Computed properties of ZrNbNi2Si4 (P4mm)

ZrNbNi2Si4 was modelled from TiNbNi2Si4 (P4mm) by replacing Ti by Zr.

Method
r2SCAN: meta-GGA DFT (VASP), gave the structure
PBEsol: plane-wave DFT (Quantum ESPRESSO), relaxed for itself
PET-OMat-S: machine-learned potential, relaxed for itself

Computing times, on virtual CPUs of a shared Intel Xeon server
Method | k-points | One run
r2SCAN (VASP) | 10×10×4 | not given
r2SCAN (GPAW) | 10×10×4 | 3.5 min on 8 CPUs
PBEsol (Quantum ESPRESSO) | 10×10×4 | not given
revTPSS (VASP) | 10×10×4 | not given
PET-OMat-S | n/a | under 1 s on 1 CPU
PBEsol+DMFT (w2dynamics) | 10×10×4 | not given
One run is the wall time to compute the 8-atom cell from scratch, at fixed geometry with those k-points, plus any analysis of its bands, orbitals and charges, which differs between methods. DMFT's k-points and times are for primitive cells, which can have fewer atoms, and one run covers its bands and all the iterations of its loop.

The properties listed below are for a state with no moment on Ni. The density of states is a broadened average over interpolated bands, and can be 20% or more from the value at the Fermi level itself.

Structure
The crystal is tetragonal (P4mm). Its primitive cell in extended XYZ format, in Å:
8
Lattice="3.602 0 0 0 3.602 0 0 0 8.9095" pbc="T T T"
Si 0 0 5.072
Si 1.801 1.801 7.874
Si 1.801 0 2.216
Si 0 1.801 2.216
Zr 0 0 0.063
Ni 1.801 0 6.505
Ni 0 1.801 6.505
Nb 1.801 1.801 4.203

Properties
Property | r2SCAN | PBEsol | PET-OMat-S
Formation energy (eV/atom) | −0.623 | −0.696 | −0.616
Volume per atom (Å³) | 14.45 | 14.17 | 14.57
Bulk modulus (GPa) | n/a | n/a | 146
Density of states at E_F (states/eV per atom) | 0.68 | 0.71 | n/a

It has no band gap in r2SCAN. The hybrid HSE06 in the program VASP has no result, as it failed a test of convergence. The hybrid HSE12 in the program VASP has no result, as it failed a test of convergence. Dynamical mean-field theory (PBEsol+DMFT in w2dynamics; U = 3 eV and J = 0.48 eV on Nb d; U = 8.5 eV and J = 0.93 eV on Ni d) describes the paramagnet at 600 K. Such results depend on U and J. The paramagnet is a Fermi liquid. It has a mass enhancement of 1.2 and no large unscreened d moment.

Stability
At 0 K, PET-OMat-S finds no imaginary vibration in a supercell of 32 atoms.